Relaxed structures: In2Si2O7

Films of In2Si2O7 with (110) faces were cut to different thicknesses. Each has the bulk's composition, and bare surfaces. The in-plane lattice was held at the bulk's, and all atoms relaxed.

The (110) surface of In2Si2O7 (C2/m), 5.1 Å film, relaxed in LDA (VASP):
11
Lattice="4.701 -0.0001 0 -0.7098 5.3562 0 0 0 17.0528" pbc="T T F"
O 3.29 3.224 6.446
O 1.532 1.026 6.47
In -0.11 4.671 7.052
Si 2.293 2.231 7.282
O 1.198 3.281 7.972
O 3.06 1.511 8.526
O -0.489 5.097 9.08
Si 3.828 0.791 9.771
In 0.82 3.707 10.001
O -0.112 1.996 10.583
O 2.12 5.154 10.607

The (110) surface of In2Si2O7 (C2/m), 10.3 Å film, relaxed in LDA (VASP):
22
Lattice="4.701 -0.0001 0 -0.7098 5.3562 0 0 0 22.1915" pbc="T T F"
O 3.219 3.278 6.371
O 1.58 0.99 6.608
In -0.09 4.606 7.059
Si 2.326 2.269 7.305
O 1.217 3.262 8.061
O 3.312 1.7 8.476
O 3.964 4.853 9.019
Si 3.791 0.715 9.665
In 0.696 3.602 10.11
O 2.514 0.068 10.431
O -0.013 1.671 10.644
O 2.142 2.862 11.547
O -0.384 4.465 11.761
In 1.433 0.931 12.081
Si 3.04 3.818 12.526
O 2.157 5.036 13.172
O 3.518 2.833 13.715
O 0.912 1.271 14.131
Si -0.197 2.264 14.887
In 1.509 5.283 15.132
O 0.549 3.543 15.583
O 3.611 1.255 15.821

The (110) surface of In2Si2O7 (C2/m), 15.4 Å film, relaxed in LDA (VASP):
33
Lattice="4.701 -0.0001 0 -0.7098 5.3562 0 0 0 27.3302" pbc="T T F"
O 3.215 3.261 6.367
O 1.571 0.986 6.596
In -0.1 4.602 7.041
Si 2.314 2.261 7.303
O 1.206 3.261 8.051
O 3.276 1.694 8.493
O 3.958 4.862 8.992
Si 3.791 0.709 9.669
In 0.689 3.604 10.1
O 2.516 0.056 10.448
O -0.015 1.688 10.63
O 2.105 2.861 11.631
O -0.473 4.538 11.644
In 1.415 0.911 12.086
Si 3.033 3.877 12.518
O 2.105 5.016 13.243
O 3.77 3.022 13.665
O 0.733 1.028 14.087
Si -0.194 2.167 14.813
In 1.424 5.133 15.244
O 3.312 1.506 15.686
O 0.734 3.183 15.7
O 2.853 4.356 16.701
O 1.032 0.632 16.882
In 2.15 2.44 17.23
Si 3.749 5.335 17.661
O 3.582 1.182 18.338
O -0.437 4.35 18.837
O 1.633 2.783 19.279
Si 0.524 3.783 20.028
In 2.938 1.442 20.289
O 1.268 5.058 20.734
O 4.325 2.783 20.963
